Trigonal AgCu5AlSn from first principles

The starting structure is that of Cu3Sn (Fm-3m), with 1/2 of the Sn replaced by Al and 1/6 of the Cu replaced by Ag in one ordered arrangement.

The geometry is from PBEsol (GPAW, 550 eV cutoff) under symmetry constraints. Values from the machine-learned potential PET-OMat-S and RPBE (VASP) follow a separate relaxation.

Computing times, on virtual CPUs of a shared server
Method | k-points | One run
PBEsol (GPAW) | 10×10×10 | 2.9 min on 8 CPUs
RPBE (VASP) | 10×10×10 | not given
r2SCAN (VASP) | 10×10×10 | not given
PET-OMat-S | n/a | under 1 s on 1 CPU
One run is the wall time to compute the 8-atom cell from scratch, at fixed geometry with those k-points, plus any analysis of its bands, orbitals and charges, which differs between methods.

A machine-learned potential finds that this structure, once disturbed, distorts and gains at least 45 meV per atom. The density of states is a broadened average over interpolated bands, and can be 20% or more from the value at the Fermi level itself.

The crystal is trigonal (R3m). Its primitive cell in extended XYZ format, in Å:
8
Lattice="-4.2265 0 0 2.1132 -3.6602 0 2.1132 1.2201 7.1898" pbc="T T T"
Al 0 -2.44 7.145
Cu 0 -2.44 1.544
Cu 2.113 -1.22 6.32
Cu 0 -2.44 4.693
Cu 0 0 5.543
Cu -2.113 -1.22 0.854
Ag 0 0 2.542
Sn 2.113 -1.22 3.713

Formation energy (eV/atom): PBEsol gives −0.023, PET-OMat-S gives −0.006, RPBE gives 0.003
Volume per atom (Å³): PBEsol gives 13.90, PET-OMat-S gives 14.49, RPBE gives 15.18
Density of states at E_F (states/eV per atom): PBEsol gives 0.25, RPBE gives 0.27

It has no band gap in PBEsol.

At 0 K, PET-OMat-S finds almost no stiffness against one strain.